Tetragonal LaRh2InSn from first principles

This crystal was modelled from SmRh2InBi (I4mm; itself made from SmRh2Ge2 by substitution) by replacing Sm by La, then replacing Bi by Sn.

How was it computed?
Structure relaxed by PBEsol in the program VASP. Also run on that structure: LAK (VASP). Relaxed separately: the machine-learned potential MACE-MPA-0.

Computing times, on virtual CPUs of a shared server
Method | k-points | One run
PBEsol (VASP) | 9×9×9 | 2.1 min on 1 CPU
LAK (VASP) | 9×9×9 | 5.3 min on 1 CPU
MACE-MPA-0 | n/a | under 1 s on 1 CPU
One run is the wall time to compute the 5-atom cell from scratch, at fixed geometry with those k-points, plus any analysis of its bands, orbitals and charges, which differs between methods.

The density of states is a broadened average over interpolated bands, and can be 20% or more from the value at the Fermi level itself.

Where are the atoms?
data_LaRh2InSn
_symmetry_space_group_name_H-M 'I4mm'
_symmetry_Int_Tables_number 107
_cell_length_a 4.431
_cell_length_b 4.431
_cell_length_c 11.013
_cell_angle_alpha 90
_cell_angle_beta 90
_cell_angle_gamma 90
loop_
_atom_site_label
_atom_site_fract_x
_atom_site_fract_y
_atom_site_fract_z
Rh1 0 0.5 0.2476
In1 0 0 0.3727
La1 0 0 0.0025
Sn1 0 0 0.6295

What does the calculation predict?
Method | Formation energy (eV/atom) | Volume per atom (Å³) | Bulk modulus (GPa) | Density of states at E_F (states/eV per atom)
PBEsol | −0.575 | 21.62 | n/a | 0.56
MACE-MPA-0 | −0.611 | 22.92 | 65 | n/a
LAK | n/a | n/a | n/a | 0.49

It has no band gap in PBEsol.

What is known of its stability?
At 0 K, MACE-MPA-0 finds no imaginary vibration in a supercell of 40 atoms.